Computed properties of Pt2Co3Si10 (R-3m)

This crystal was derived from Ru2Co3Si10 (R-3m; itself made from CoSi2 by substitution) by replacing Ru by Pt.

The geometry is from PBEsol (420 eV cutoff) under symmetry constraints. Values from the machine-learned potential PET-OMat-S and r2SCAN follow a separate relaxation.

Computing times, on virtual CPUs of a shared Intel Xeon (Granite Rapids) server
Method | k-points | One run
PBEsol | 10×10×10 | 3.3 min on 2 CPUs
r2SCAN | 10×10×10 | 3.7 min on 2 CPUs
PET-OMat-S | n/a | under 1 s on 1 CPU
One run is the wall time to compute the 15-atom cell from scratch, at fixed geometry with those k-points, plus any analysis of its bands, orbitals and charges, which differs between methods.

The density of states is a broadened average over interpolated bands, and can be 20% or more from the value at the Fermi level itself. The properties listed below are for a state with no moment on Co.

Property | PBEsol | PET-OMat-S | r2SCAN
Formation energy (eV/atom) | −0.547 | −0.437 | −0.419
Volume per atom (Å³) | 13.80 | 14.20 | 13.81
Bulk modulus (GPa) | n/a | 142 | n/a
Density of states within 0.4 eV of E_F (states/eV per atom) | 0.24 | n/a | 0.22

It has no band gap in PBEsol, and the states at the Fermi level are mainly Si p and Co d.

At 0 K, PET-OMat-S finds no imaginary vibration at the zone centre.

The crystal is trigonal (R-3m). Its primitive cell in extended XYZ format, in Å:
15
Lattice="1.9239 1.1108 16.1389 -1.9239 1.1108 16.1389 0 -2.2215 16.1389" pbc="T T T"
Si 0 0 46.139
Si 0 0 31.559
Si 0 0 27.016
Si 0 0 12.421
Si 0 0 7.295
Si 0 0 41.122
Si 0 0 35.996
Si 0 0 21.401
Si 0 0 16.858
Si 0 0 2.278
Co 0 0 0
Co 0 0 29.237
Co 0 0 19.18
Pt 0 0 9.806
Pt 0 0 38.611